Relaxed structures: ZnCdTe2

A uniaxial stress strained ZnCdTe2 along [11-20]. Positive strain is tensile. The atoms and the rest of the lattice relaxed, so that the only stress is the imposed one.

ZnCdTe2 (P3m1), -0.75% uniaxial strain along [11-20], relaxed in PBE (VASP):
{"group": "Cm", "cell": {"a": 7.836, "b": 4.476, "c": 29.887, "beta": 90.0}, "sites": [["Cd", "2a", 0.1668, 0.5, 0.9908], ["Cd", "2a", 0.1669, 0.5, 0.2546], ["Cd", "2a", 0.3331, 0, 0.3867], ["Cd", "2a", 0.3331, 0, 0.1227], ["Te", "2a", 0.1649, 0.5, 0.3499], ["Te", "2a", 0.1649, 0.5, 0.0861], ["Te", "2a", 0.165, 0.5, 0.6002], ["Te", "2a", 0.1651, 0.5, 0.8366], ["Te", "2a", 0.335, 0, 0.4822], ["Te", "2a", 0.335, 0, 0.7184], ["Te", "2a", 0.335, 0, 0.9542], ["Te", "2a", 0.3351, 0, 0.218], ["Zn", "2a", 0.1675, 0.5, 0.5102], ["Zn", "2a", 0.1675, 0.5, 0.7466], ["Zn", "2a", 0.3325, 0, 0.6284], ["Zn", "2a", 0.3326, 0, 0.8646]]}

ZnCdTe2 (P3m1), -1.5% uniaxial strain along [11-20], relaxed in PBE (VASP):
{"group": "Cm", "cell": {"a": 7.859, "b": 4.442, "c": 29.927, "beta": 90.0}, "sites": [["Cd", "2a", 0.1669, 0.5, 0.9909], ["Cd", "2a", 0.167, 0.5, 0.2547], ["Cd", "2a", 0.3329, 0, 0.3868], ["Cd", "2a", 0.3331, 0, 0.1228], ["Te", "2a", 0.1632, 0.5, 0.3498], ["Te", "2a", 0.1633, 0.5, 0.0859], ["Te", "2a", 0.1635, 0.5, 0.6002], ["Te", "2a", 0.1636, 0.5, 0.8364], ["Te", "2a", 0.3365, 0, 0.7183], ["Te", "2a", 0.3366, 0, 0.4822], ["Te", "2a", 0.3367, 0, 0.954], ["Te", "2a", 0.3367, 0, 0.2179], ["Zn", "2a", 0.1681, 0.5, 0.5103], ["Zn", "2a", 0.1681, 0.5, 0.7467], ["Zn", "2a", 0.3319, 0, 0.6285], ["Zn", "2a", 0.332, 0, 0.8645]]}

ZnCdTe2 (P3m1), -2.25% uniaxial strain along [11-20], relaxed in PBE (VASP):
{"group": "Cm", "cell": {"a": 7.882, "b": 4.409, "c": 29.966, "beta": 90.0}, "sites": [["Cd", "2a", 0.167, 0.5, 0.0091], ["Cd", "2a", 0.167, 0.5, 0.7451], ["Cd", "2a", 0.3329, 0, 0.613], ["Cd", "2a", 0.333, 0, 0.8771], ["Te", "2a", 0.1616, 0.5, 0.6502], ["Te", "2a", 0.1617, 0.5, 0.9142], ["Te", "2a", 0.1622, 0.5, 0.3999], ["Te", "2a", 0.1622, 0.5, 0.1637], ["Te", "2a", 0.3378, 0, 0.2818], ["Te", "2a", 0.338, 0, 0.5178], ["Te", "2a", 0.3382, 0, 0.0461], ["Te", "2a", 0.3383, 0, 0.7822], ["Zn", "2a", 0.1685, 0.5, 0.2533], ["Zn", "2a", 0.1686, 0.5, 0.4895], ["Zn", "2a", 0.3315, 0, 0.3714], ["Zn", "2a", 0.3316, 0, 0.1355]]}

ZnCdTe2 (P3m1), -2.25% uniaxial strain along [11-20], other dimensions held, relaxed in PBE (VASP):
{"group": "Cm", "cell": {"a": 7.812, "b": 4.409, "c": 29.847, "beta": 90.0}, "sites": [["Cd", "2a", 0.167, 0.5, 0.0091], ["Cd", "2a", 0.167, 0.5, 0.745], ["Cd", "2a", 0.333, 0, 0.6128], ["Cd", "2a", 0.333, 0, 0.8771], ["Te", "2a", 0.1629, 0.5, 0.6502], ["Te", "2a", 0.1629, 0.5, 0.9143], ["Te", "2a", 0.1631, 0.5, 0.3998], ["Te", "2a", 0.1633, 0.5, 0.1638], ["Te", "2a", 0.3367, 0, 0.5177], ["Te", "2a", 0.3368, 0, 0.2818], ["Te", "2a", 0.3371, 0, 0.0463], ["Te", "2a", 0.3371, 0, 0.7822], ["Zn", "2a", 0.168, 0.5, 0.4895], ["Zn", "2a", 0.1682, 0.5, 0.2534], ["Zn", "2a", 0.3318, 0, 0.3714], ["Zn", "2a", 0.3321, 0, 0.1356]]}
